Monoclinic Zr2S3Te from first principles

This crystal was modelled from Sn2S3Te (C2; itself made from SnS2 by substitution) by replacing Sn by Zr.

Structure relaxed by r2SCAN in the program VASP. Also run on that structure: G0W0@PBE (VASP) and GLLB-SC (GPAW). Relaxed separately: PBEsol (VASP).

Computing times, on virtual CPUs of a shared server
Method | k-points | One run
r2SCAN (VASP) | 5×5×5 | not given
r2SCAN (GPAW) | 5×5×5 | 5.1 min on 4 CPUs
PBEsol (VASP) | 5×5×5 | not given
GLLB-SC (GPAW) | 5×5×5 | 2.4 min on 2 CPUs
PBE0@PBE (GPAW) | 3×3×3 | 1.7 min on 2 CPUs
G0W0@PBE (VASP) | 2×2×2 | not given
One run is the wall time to compute the 6-atom cell from scratch, at fixed geometry with those k-points, plus any analysis of its bands, orbitals and charges, which differs between methods.

The G0W0@PBE gap is rough, as its k-mesh is coarse. Spin-orbit coupling is left out of the properties listed below, though the crystal holds Te. The formation energy's elemental references include the S8 molecule.

{"space_group": "C2 (No. 5)", "abc_angstrom": [12.432, 6.015, 6.149], "angles": [90, 117.58, 90], "sites": [["S", "4c", 0.2474, 0.6299, 0.2168], ["S", "2a", 0, 0.1079, 0], ["Zr", "4c", 0.3698, 0.387, 0.1079], ["Te", "2b", 0, 0.6082, 0.5]]}

Zr has 3 S at 2.41 to 2.42 and 1 Te at 2.76 Å.

Property | r2SCAN | G0W0@PBE | PBEsol | GLLB-SC
Band gap (eV) | 1.50 | 2.41 | 1.06 | 2.48
Formation energy (eV/atom) | −1.278 | n/a | −1.004 | n/a
Volume per atom (Å³) | 33.96 | n/a | 30.95 | n/a
Harmonic-mean electron mass (m_e) | 0.928 | n/a | 0.960 | 1.026
Harmonic-mean hole mass (m_e) | 1.31 | n/a | 0.98 | 1.49

In r2SCAN the gap is indirect; the valence edge is mainly Te p and S p; the conduction edge is mainly Zr d. The machine-learned potential PET-OMAD-S has no result, as it relaxes the crystal to another structure.